Relaxed structures: IrPtSi2

One point defect at a time was put into IrPtSi2: Ir vacancy; Si-on-Ir antisite; Pt-on-Ir antisite. The perfect cell has 32 atoms. Its lattice was held, and the atoms relaxed.

A neutral Ir vacancy in IrPtSi2 (P21/m), 32-atom cell, relaxed in PBEsol (VASP):
31
Lattice="-5.3876 0 6.0043 5.4525 0 6.0657 -5.4201 7.1001 -0.0307" pbc="T T T"
Pt -5.397 6.221 1.177
Ir -2.701 2.638 1.771
Si -4.351 4.467 2.489
Si 1.143 0.888 2.644
Si -1.029 2.672 3.509
Si -6.449 6.203 3.478
Ir -2.656 0.888 4.162
Ir -2.703 4.549 4.192
Pt -5.419 4.42 4.795
Pt 0.001 4.455 4.826
Pt 0.171 0.888 4.858
Si -3.573 2.675 5.507
Si -8.993 6.2 5.476
Si -3.656 6.251 5.53
Si 1.764 2.624 5.561
Si -1.747 0.888 6.423
Si -7.205 4.45 6.494
Si -1.785 4.425 6.525
Si 3.755 0.888 6.563
Pt -5.364 2.654 7.212
Pt -5.391 6.176 7.228
Pt 0.03 2.699 7.259
Ir -2.67 2.562 7.835
Ir -2.669 6.237 7.806
Ir -8.09 6.313 7.804
Si -4.318 4.408 8.524
Si 1.053 0.888 8.57
Si -6.452 6.262 9.531
Si -1.032 2.613 9.562
Ir -2.67 4.326 10.227
Pt -0.013 0.888 10.856

A neutral Si-on-Ir antisite in IrPtSi2 (P21/m), 32-atom cell, relaxed in PBEsol (VASP):
32
Lattice="-5.3876 0 6.0043 5.4525 0 6.0657 -5.4201 7.1001 -0.0307" pbc="T T T"
Pt -5.402 6.131 1.131
Ir -2.708 2.654 1.802
Si 0.868 0.888 2.42
Si -4.295 4.463 2.498
Si -1.044 2.667 3.503
Si -6.464 6.208 3.472
Ir -2.695 0.888 4.175
Si 2.573 0.888 4.198
Ir -2.651 4.451 4.213
Pt 0.043 0.888 4.753
Pt 0.053 4.365 4.835
Pt -5.367 4.51 4.805
Si -3.587 2.646 5.527
Si -9.007 6.229 5.496
Si 1.848 2.682 5.598
Si -3.572 6.193 5.567
Si -1.719 0.888 6.428
Si 3.664 0.888 6.489
Si -7.21 4.5 6.524
Si -1.79 4.375 6.554
Pt -5.37 2.744 7.166
Pt 0.019 2.688 7.247
Pt -5.401 6.187 7.217
Ir -2.676 6.221 7.837
Ir -8.088 6.391 7.922
Ir -2.668 2.484 7.952
Si -4.263 4.412 8.533
Si 1.054 0.888 8.564
Si -6.323 6.15 9.533
Si -0.903 2.725 9.564
Ir -2.618 4.424 10.248
Pt 0.016 0.888 10.858

A neutral Pt-on-Ir antisite in IrPtSi2 (P21/m), 32-atom cell, relaxed in PBEsol (VASP):
32
Lattice="-5.3876 0 6.0043 5.4525 0 6.0657 -5.4201 7.1001 -0.0307" pbc="T T T"
Pt -5.412 6.195 1.165
Ir -2.703 2.654 1.8
Si 1.026 0.888 2.495
Si -4.349 4.444 2.494
Si -1.028 2.664 3.513
Si -6.448 6.211 3.482
Ir -2.689 0.888 4.195
Pt 2.728 0.888 4.219
Ir -2.686 4.451 4.205
Pt 0.037 0.888 4.834
Pt -5.396 4.448 4.805
Pt 0.024 4.427 4.836
Si -3.583 2.662 5.535
Si -9.003 6.213 5.505
Si 1.816 2.683 5.588
Si -3.604 6.192 5.557
Si -1.77 0.888 6.483
Si -7.197 4.445 6.479
Si -1.777 4.43 6.51
Si 3.695 0.888 6.563
Pt -5.38 2.68 7.2
Pt 0.035 2.669 7.243
Pt -5.385 6.206 7.212
Ir -2.671 2.639 7.844
Ir -8.091 6.237 7.813
Ir -2.67 6.221 7.835
Si -4.316 4.431 8.529
Si 1.08 0.888 8.557
Si -0.966 2.691 9.532
Si -6.386 6.184 9.501
Ir -2.653 4.424 10.24
Pt 0.038 0.888 10.859
